Relaxed structures: V2MoAl

In V2MoAl, a fraction x of the Al atoms was replaced by Zn. Every composition used one cell of 12 atoms with 3 of these sites, and the atoms and the lattice relaxed.

V2MoAl (Immm), relaxed in PBEsol (our DFT code):
{"group": "Immm", "cell": {"a": 4.278, "b": 4.28, "c": 6.075}, "sites": [["Al", "2c", 0, 0, 0.5], ["Mo", "2a", 0, 0, 0], ["V", "4j", 0, 0.5, 0.2505]]}

V2MoAl (Immm), relaxed in BEEF-vdW (VASP):
{"group": "Immm", "cell": {"a": 4.325, "b": 4.327, "c": 6.146}, "sites": [["Al", "2c", 0, 0, 0.5], ["Mo", "2a", 0, 0, 0], ["V", "4j", 0, 0.5, 0.2504]]}

V6Mo3Al2Zn (Immm), relaxed in BEEF-vdW (VASP):
{"group": "Immm", "cell": {"a": 4.319, "b": 6.154, "c": 12.942}, "sites": [["Al", "4j", 0, 0.5, 0.334], ["Mo", "2a", 0, 0, 0], ["Mo", "4i", 0, 0, 0.3325], ["V", "4h", 0, 0.246, 0.5], ["V", "8l", 0, 0.2507, 0.1658], ["Zn", "2d", 0, 0.5, 0]]}

V6Mo3Al2Zn (Immm), relaxed in HISS (our DFT code):
{"group": "Immm", "cell": {"a": 4.17, "b": 6.326, "c": 12.516}, "sites": [["Al", "4j", 0, 0.5, 0.3341], ["Mo", "2a", 0, 0, 0], ["Mo", "4i", 0, 0, 0.3335], ["V", "4h", 0, 0.2475, 0.5], ["V", "8l", 0, 0.252, 0.1652], ["Zn", "2d", 0, 0.5, 0]]}

V6Mo3Al2Zn (Immm), relaxed in HSE06 (our DFT code):
{"group": "Immm", "cell": {"a": 4.205, "b": 6.296, "c": 12.604}, "sites": [["Al", "4j", 0, 0.5, 0.334], ["Mo", "2a", 0, 0, 0], ["Mo", "4i", 0, 0, 0.3331], ["V", "4h", 0, 0.2464, 0.5], ["V", "8l", 0, 0.2514, 0.1653], ["Zn", "2d", 0, 0.5, 0]]}

V6Mo3AlZn2 (Immm), relaxed in BEEF-vdW (VASP):
{"group": "Immm", "cell": {"a": 4.324, "b": 6.121, "c": 12.96}, "sites": [["Al", "2c", 0, 0, 0.5], ["Mo", "2b", 0, 0.5, 0.5], ["Mo", "4j", 0, 0.5, 0.1657], ["V", "4g", 0, 0.2468, 0], ["V", "8l", 0, 0.2521, 0.3323], ["Zn", "4i", 0, 0, 0.1671]]}

V6Mo3AlZn2 (Immm), relaxed in r2SCAN (our DFT code):
{"group": "Immm", "cell": {"a": 4.292, "b": 6.074, "c": 12.863}, "sites": [["Al", "2c", 0, 0, 0.5], ["Mo", "2b", 0, 0.5, 0.5], ["Mo", "4j", 0, 0.5, 0.1658], ["V", "4g", 0, 0.2459, 0], ["V", "8l", 0, 0.2526, 0.3321], ["Zn", "4i", 0, 0, 0.1672]]}

V2MoZn (Immm), relaxed in PBEsol (our DFT code):
{"group": "Immm", "cell": {"a": 4.254, "b": 4.255, "c": 6.022}, "sites": [["Mo", "2a", 0, 0, 0], ["V", "4j", 0, 0.5, 0.2501], ["Zn", "2c", 0, 0, 0.5]]}

V2MoZn (started in Immm), relaxed in BEEF-vdW (VASP):
{"group": "I4/mmm", "cell": {"a": 4.319, "c": 6.112}, "sites": [["Mo", "2a", 0, 0, 0], ["V", "4d", 0, 0.5, 0.25], ["Zn", "2b", 0, 0, 0.5]]}

V2MoZn (started in Immm), relaxed in r2SCAN (our DFT code):
{"group": "I4/mmm", "cell": {"a": 4.282, "c": 6.06}, "sites": [["Mo", "2a", 0, 0, 0], ["V", "4d", 0, 0.5, 0.25], ["Zn", "2b", 0, 0, 0.5]]}

V2MoZn (Immm), relaxed in HSE06 (our DFT code):
{"group": "Immm", "cell": {"a": 4.269, "b": 4.271, "c": 6.051}, "sites": [["Mo", "2a", 0, 0, 0], ["V", "4j", 0, 0.5, 0.2502], ["Zn", "2c", 0, 0, 0.5]]}
